Relaxed structures: Ba2AuAs

The crystal structure of Ba2AuAs was changed from Fm-3m to R3m or R-3m. The composition was held, and the atoms and the lattice relaxed within each structure's symmetry.

Ba2AuAs (Fm-3m), relaxed in BEEF-vdW (VASP):
{"group": "Fm-3m", "cell": {"a": 8.073}, "sites": [["As", "4b", 0, 0, 0.5], ["Au", "4a", 0, 0, 0], ["Ba", "8c", 0.25, 0.25, 0.25]]}

Ba2AuAs (Fm-3m), relaxed in AM05 (SIESTA):
{"group": "Fm-3m", "cell": {"a": 7.915}, "sites": [["As", "4b", 0, 0, 0.5], ["Au", "4a", 0, 0, 0], ["Ba", "8c", 0.25, 0.25, 0.25]]}

Ba2AuAs (R3m), relaxed in PBEsol (Quantum ESPRESSO):
{"group": "R3m", "cell": {"a": 4.646, "c": 23.288}, "sites": [["As", "3a", 0, 0, 0.5924], ["Au", "3a", 0, 0, 0.429], ["Ba", "3a", 0, 0, 0.0017], ["Ba", "3a", 0, 0, 0.1848]]}

Ba2AuAs (R-3m), relaxed in PBEsol (Quantum ESPRESSO):
{"group": "R-3m", "cell": {"a": 4.769, "c": 21.935}, "sites": [["As", "3b", 0, 0, 0.5], ["Au", "3a", 0, 0, 0], ["Ba", "6c", 0, 0, 0.2439]]}

Ba2AuAs (R-3m), relaxed in BEEF-vdW (VASP):
{"group": "R-3m", "cell": {"a": 4.85, "c": 23.513}, "sites": [["As", "3b", 0, 0, 0.5], ["Au", "3a", 0, 0, 0], ["Ba", "6c", 0, 0, 0.2399]]}

Ba2AuAs (R-3m), relaxed in AM05 (SIESTA):
{"group": "R-3m", "cell": {"a": 4.795, "c": 22.256}, "sites": [["As", "3b", 0, 0, 0.5], ["Au", "3a", 0, 0, 0], ["Ba", "6c", 0, 0, 0.2426]]}
